Relaxed structures: Sc2In3YN6

In Sc2In3YN6, every N atom was replaced by P or Sb. Each began in the structure of Sc2In3YN6, and the atoms and the lattice relaxed within its symmetry.

Sc2In3YN6 (P3m1), relaxed in LDA (SIESTA):
{"group": "P3m1", "cell": {"a": 3.277, "c": 15.705}, "sites": [["In", "1a", 0, 0, 0.9969], ["In", "1c", "2/3", "1/3", 0.3411], ["In", "1c", "2/3", "1/3", 0.826], ["N", "1a", 0, 0, 0.2556], ["N", "1a", 0, 0, 0.74], ["N", "1b", "1/3", "2/3", 0.4272], ["N", "1b", "1/3", "2/3", 0.9114], ["N", "1c", "2/3", "1/3", 0.0822], ["N", "1c", "2/3", "1/3", 0.5836], ["Sc", "1a", 0, 0, 0.5033], ["Sc", "1b", "1/3", "2/3", 0.6639], ["Y", "1b", "1/3", "2/3", 0.169]]}

Sc2In3YP6 (P3m1), relaxed in PBEsol (VASP):
{"group": "P3m1", "cell": {"a": 3.85, "c": 18.687}, "sites": [["In", "1a", 0, 0, 0.9965], ["In", "1c", "2/3", "1/3", 0.3404], ["In", "1c", "2/3", "1/3", 0.8267], ["P", "1a", 0, 0, 0.2581], ["P", "1a", 0, 0, 0.7419], ["P", "1b", "1/3", "2/3", 0.4254], ["P", "1b", "1/3", "2/3", 0.9113], ["P", "1c", "2/3", "1/3", 0.0791], ["P", "1c", "2/3", "1/3", 0.5839], ["Sc", "1a", 0, 0, 0.5055], ["Sc", "1b", "1/3", "2/3", 0.6635], ["Y", "1b", "1/3", "2/3", 0.1678]]}

Sc2In3YP6 (P3m1), relaxed in LDA (SIESTA):
{"group": "P3m1", "cell": {"a": 3.83, "c": 18.559}, "sites": [["In", "1a", 0, 0, 0.9971], ["In", "1c", "2/3", "1/3", 0.3413], ["In", "1c", "2/3", "1/3", 0.8251], ["P", "1a", 0, 0, 0.2582], ["P", "1a", 0, 0, 0.7402], ["P", "1b", "1/3", "2/3", 0.4268], ["P", "1b", "1/3", "2/3", 0.9108], ["P", "1c", "2/3", "1/3", 0.0798], ["P", "1c", "2/3", "1/3", 0.5838], ["Sc", "1a", 0, 0, 0.506], ["Sc", "1b", "1/3", "2/3", 0.6626], ["Y", "1b", "1/3", "2/3", 0.1683]]}

Sc2In3YSb6 (P3m1), unstable to distortion according to a learned potential, relaxed in PBEsol (VASP):
{"group": "P3m1", "cell": {"a": 4.202, "c": 21.141}, "sites": [["In", "1a", 0, 0, 0.9957], ["In", "1c", "2/3", "1/3", 0.342], ["In", "1c", "2/3", "1/3", 0.8248], ["Sb", "1a", 0, 0, 0.257], ["Sb", "1a", 0, 0, 0.7409], ["Sb", "1b", "1/3", "2/3", 0.4294], ["Sb", "1b", "1/3", "2/3", 0.9099], ["Sb", "1c", "2/3", "1/3", 0.0776], ["Sb", "1c", "2/3", "1/3", 0.5854], ["Sc", "1a", 0, 0, 0.5081], ["Sc", "1b", "1/3", "2/3", 0.662], ["Y", "1b", "1/3", "2/3", 0.1673]]}

Sc2In3YSb6 (P3m1), unstable to distortion according to a learned potential, relaxed in LDA (SIESTA):
{"group": "P3m1", "cell": {"a": 4.176, "c": 20.998}, "sites": [["In", "1a", 0, 0, 0.9959], ["In", "1c", "2/3", "1/3", 0.3423], ["In", "1c", "2/3", "1/3", 0.8243], ["Sb", "1a", 0, 0, 0.2564], ["Sb", "1a", 0, 0, 0.7405], ["Sb", "1b", "1/3", "2/3", 0.4297], ["Sb", "1b", "1/3", "2/3", 0.91], ["Sb", "1c", "2/3", "1/3", 0.0782], ["Sb", "1c", "2/3", "1/3", 0.5853], ["Sc", "1a", 0, 0, 0.5084], ["Sc", "1b", "1/3", "2/3", 0.6615], ["Y", "1b", "1/3", "2/3", 0.1673]]}
